Crystal record: LuLaSn6 (P4/mmm)

LuLaSn6 was modelled from LuCeSn6 (P4/mmm; itself made from CeLaPd6 by substitution) by replacing Ce by La.

We optimised the atoms and lattice with plane-wave PBE in VASP, keeping the symmetry. For comparison we relaxed it with the machine-learned potential SevenNet-0.

Computing times, on virtual CPUs of a shared server
Method | k-points | One run
PBE (VASP) | 8×8×4 | 3.4 min on 4 CPUs
r2SCAN (VASP) | 8×8×4 | 2 min on 12 CPUs
SevenNet-0 | n/a | 1.2 s on 1 CPU
One run is the wall time to compute the 8-atom cell from scratch, at fixed geometry with those k-points, plus any analysis of its bands, orbitals and charges, which differs between methods.

The density of states is a broadened average over interpolated bands, and can be 20% or more from the value at the Fermi level itself.

Property | PBE | SevenNet-0
Formation energy (eV/atom) | −0.456 | −0.479
Volume per atom (Å³) | 26.83 | 26.77
Bulk modulus (GPa) | n/a | 56
Density of states at E_F (states/eV per atom) | 0.55 | n/a

It has no band gap in PBE.

At 0 K, SevenNet-0 finds a vibration that is very soft or unstable.

data_LuLaSn6
_symmetry_space_group_name_H-M 'P4/mmm'
_symmetry_Int_Tables_number 123
_cell_length_a 4.773
_cell_length_b 4.773
_cell_length_c 9.421
_cell_angle_alpha 90
_cell_angle_beta 90
_cell_angle_gamma 90
loop_
_atom_site_label
_atom_site_fract_x
_atom_site_fract_y
_atom_site_fract_z
Sn1 0.5 0.5 0
Sn2 0.5 0.5 0.5
Sn3 0 0.5 0.2594
La1 0 0 0
Lu1 0 0 0.5